Relaxed structures: MgHfRh4Zn2

In MgHfRh4Zn2, every Rh atom was replaced by Cu, Pt or Au. Each began in the structure of MgHfRh4Zn2, and the atoms and the lattice relaxed within its symmetry.

MgHfRh4Zn2 (P4/mmm), relaxed in LDA (VASP):
{"group": "P4/mmm", "cell": {"a": 4.287, "c": 6.077}, "sites": [["Hf", "1d", 0.5, 0.5, 0.5], ["Mg", "1a", 0, 0, 0], ["Rh", "4i", 0, 0.5, 0.2463], ["Zn", "1b", 0, 0, 0.5], ["Zn", "1c", 0.5, 0.5, 0]]}

MgHfRh4Zn2 (P4/mmm), relaxed in GAM (VASP):
{"group": "P4/mmm", "cell": {"a": 4.408, "c": 6.25}, "sites": [["Hf", "1d", 0.5, 0.5, 0.5], ["Mg", "1a", 0, 0, 0], ["Rh", "4i", 0, 0.5, 0.2468], ["Zn", "1b", 0, 0, 0.5], ["Zn", "1c", 0.5, 0.5, 0]]}

MgHfRh4Zn2 (P4/mmm), relaxed in r2SCAN+SOC (our DFT code):
{"group": "P4/mmm", "cell": {"a": 4.343, "c": 6.152}, "sites": [["Hf", "1d", 0.5, 0.5, 0.5], ["Mg", "1a", 0, 0, 0], ["Rh", "4i", 0, 0.5, 0.2462], ["Zn", "1b", 0, 0, 0.5], ["Zn", "1c", 0.5, 0.5, 0]]}

MgHfCu4Zn2 (P4/mmm), relaxed in PBEsol (our DFT code):
{"group": "P4/mmm", "cell": {"a": 4.293, "c": 6.029}, "sites": [["Cu", "4i", 0, 0.5, 0.2462], ["Hf", "1d", 0.5, 0.5, 0.5], ["Mg", "1a", 0, 0, 0], ["Zn", "1b", 0, 0, 0.5], ["Zn", "1c", 0.5, 0.5, 0]]}

MgHfCu4Zn2 (P4/mmm), relaxed in GAM (VASP):
{"group": "P4/mmm", "cell": {"a": 4.405, "c": 6.216}, "sites": [["Cu", "4i", 0, 0.5, 0.243], ["Hf", "1d", 0.5, 0.5, 0.5], ["Mg", "1a", 0, 0, 0], ["Zn", "1b", 0, 0, 0.5], ["Zn", "1c", 0.5, 0.5, 0]]}

MgHfCu4Zn2 (P4/mmm), relaxed in r2SCAN+SOC (our DFT code):
{"group": "P4/mmm", "cell": {"a": 4.309, "c": 6.054}, "sites": [["Cu", "4i", 0, 0.5, 0.2459], ["Hf", "1d", 0.5, 0.5, 0.5], ["Mg", "1a", 0, 0, 0], ["Zn", "1b", 0, 0, 0.5], ["Zn", "1c", 0.5, 0.5, 0]]}

MgHfPt4Zn2 (P4/mmm), unstable to distortion according to a learned potential, relaxed in PBEsol (our DFT code):
{"group": "P4/mmm", "cell": {"a": 4.616, "c": 5.763}, "sites": [["Hf", "1d", 0.5, 0.5, 0.5], ["Mg", "1a", 0, 0, 0], ["Pt", "4i", 0, 0.5, 0.2448], ["Zn", "1b", 0, 0, 0.5], ["Zn", "1c", 0.5, 0.5, 0]]}

MgHfPt4Zn2 (P4/mmm), unstable to distortion according to a learned potential, relaxed in GAM (VASP):
{"group": "P4/mmm", "cell": {"a": 4.622, "c": 6.048}, "sites": [["Hf", "1d", 0.5, 0.5, 0.5], ["Mg", "1a", 0, 0, 0], ["Pt", "4i", 0, 0.5, 0.2458], ["Zn", "1b", 0, 0, 0.5], ["Zn", "1c", 0.5, 0.5, 0]]}

MgHfPt4Zn2 (P4/mmm), unstable to distortion according to a learned potential, relaxed in r2SCAN+SOC (our DFT code):
{"group": "P4/mmm", "cell": {"a": 4.634, "c": 5.782}, "sites": [["Hf", "1d", 0.5, 0.5, 0.5], ["Mg", "1a", 0, 0, 0], ["Pt", "4i", 0, 0.5, 0.2446], ["Zn", "1b", 0, 0, 0.5], ["Zn", "1c", 0.5, 0.5, 0]]}

MgHfAu4Zn2 (P4/mmm), relaxed in PBEsol (our DFT code):
{"group": "P4/mmm", "cell": {"a": 4.534, "c": 6.531}, "sites": [["Au", "4i", 0, 0.5, 0.2479], ["Hf", "1d", 0.5, 0.5, 0.5], ["Mg", "1a", 0, 0, 0], ["Zn", "1b", 0, 0, 0.5], ["Zn", "1c", 0.5, 0.5, 0]]}

MgHfAu4Zn2 (P4/mmm), relaxed in LDA (VASP):
{"group": "P4/mmm", "cell": {"a": 4.489, "c": 6.479}, "sites": [["Au", "4i", 0, 0.5, 0.2474], ["Hf", "1d", 0.5, 0.5, 0.5], ["Mg", "1a", 0, 0, 0], ["Zn", "1b", 0, 0, 0.5], ["Zn", "1c", 0.5, 0.5, 0]]}

MgHfAu4Zn2 (P4/mmm), relaxed in GAM (VASP):
{"group": "P4/mmm", "cell": {"a": 4.67, "c": 6.635}, "sites": [["Au", "4i", 0, 0.5, 0.2473], ["Hf", "1d", 0.5, 0.5, 0.5], ["Mg", "1a", 0, 0, 0], ["Zn", "1b", 0, 0, 0.5], ["Zn", "1c", 0.5, 0.5, 0]]}

MgHfAu4Zn2 (P4/mmm), relaxed in r2SCAN+SOC (our DFT code):
{"group": "P4/mmm", "cell": {"a": 4.558, "c": 6.537}, "sites": [["Au", "4i", 0, 0.5, 0.2483], ["Hf", "1d", 0.5, 0.5, 0.5], ["Mg", "1a", 0, 0, 0], ["Zn", "1b", 0, 0, 0.5], ["Zn", "1c", 0.5, 0.5, 0]]}

MgHfPt4Zn2 (P4/mmm), held on the lattice of MgHfRh4Zn2, relaxed in r2SCAN (our DFT code):
{"group": "P4/mmm", "cell": {"a": 4.343, "c": 6.153}, "sites": [["Hf", "1d", 0.5, 0.5, 0.5], ["Mg", "1a", 0, 0, 0], ["Pt", "4i", 0, 0.5, 0.2424], ["Zn", "1b", 0, 0, 0.5], ["Zn", "1c", 0.5, 0.5, 0]]}

MgHfPt4Zn2 (P4/mmm), held on the lattice of MgHfRh4Zn2, relaxed in PBEsol (our DFT code):
{"group": "P4/mmm", "cell": {"a": 4.324, "c": 6.128}, "sites": [["Hf", "1d", 0.5, 0.5, 0.5], ["Mg", "1a", 0, 0, 0], ["Pt", "4i", 0, 0.5, 0.2425], ["Zn", "1b", 0, 0, 0.5], ["Zn", "1c", 0.5, 0.5, 0]]}

MgHfPt4Zn2 (P4/mmm), held on the lattice of MgHfRh4Zn2, relaxed in GAM (VASP):
{"group": "P4/mmm", "cell": {"a": 4.408, "c": 6.25}, "sites": [["Hf", "1d", 0.5, 0.5, 0.5], ["Mg", "1a", 0, 0, 0], ["Pt", "4i", 0, 0.5, 0.2439], ["Zn", "1b", 0, 0, 0.5], ["Zn", "1c", 0.5, 0.5, 0]]}

MgHfPt4Zn2 (P4/mmm), held on the lattice of MgHfRh4Zn2, relaxed in r2SCAN+SOC (our DFT code):
{"group": "P4/mmm", "cell": {"a": 4.343, "c": 6.152}, "sites": [["Hf", "1d", 0.5, 0.5, 0.5], ["Mg", "1a", 0, 0, 0], ["Pt", "4i", 0, 0.5, 0.2424], ["Zn", "1b", 0, 0, 0.5], ["Zn", "1c", 0.5, 0.5, 0]]}
